Cubic Cd2Pb from first principles

This crystal was modelled from Mg2Pb (Fm-3m) by replacing Mg by Cd.

The geometry is from r2SCAN (VASP, 450 eV cutoff) under symmetry constraints. Single-point runs followed with all-electron WC+SOC (Elk). Values from PBEsol (GPAW) and the machine-learned potential PET-OMat-S follow a separate relaxation.

Computing times, on virtual CPUs of a shared Intel Xeon server
Method | k-points | One run
r2SCAN (VASP) | 10×10×10 | not given
r2SCAN (GPAW) | 10×10×10 | 2.5 min on 2 CPUs
PBEsol (GPAW) | 10×10×10 | 48 s on 2 CPUs
WC+SOC (Elk) | 10×10×10 | not given
r2SCAN+D3(BJ) (GPAW) | 10×10×10 | 2.7 min on 2 CPUs
PET-OMat-S | n/a | under 1 s on 1 CPU
One run is the wall time to compute the 3-atom cell from scratch, at fixed geometry with those k-points, plus any analysis of its bands, orbitals and charges, which differs between methods.

A machine-learned potential finds that this structure, once disturbed, distorts and gains at least 92 meV per atom. The Fermi velocity is from interpolated bands, which at times puts it 10 to 20% too low. The density of states is a broadened average over interpolated bands, and can be 20% or more from the value at the Fermi level itself.

The crystal is cubic (Fm-3m). Its primitive cell in extended XYZ format, in Å:
3
Lattice="0 3.5167 3.5167 3.5167 0 3.5167 3.5167 3.5167 0" pbc="T T T"
Cd 5.275 5.275 5.275
Cd 1.758 1.758 1.758
Pb 0 0 0

Property | Method and value
Formation energy (eV/atom) | r2SCAN gives 0.117, PBEsol gives 0.177, PET-OMat-S gives 0.170
Volume per atom (Å³) | r2SCAN gives 28.99, PBEsol gives 27.92, PET-OMat-S gives 30.72
Density of states at E_F (states/eV per atom) | r2SCAN gives 0.29, PBEsol gives 0.32, WC+SOC gives 0.30
Highest phonon at Γ (cm⁻¹) | r2SCAN gives 88, PBEsol gives 94, PET-OMat-S gives 60
Mean Fermi velocity (10⁵ m/s) | r2SCAN gives 10.1, PBEsol gives 9.8, WC+SOC gives 8.8

It has no band gap in r2SCAN, and the states at the Fermi level are mainly Pb p and Cd s.

At 0 K, r2SCAN finds no imaginary vibration at the zone centre, though PBEsol finds almost no stiffness against one strain. In r2SCAN it is unstable against its elements.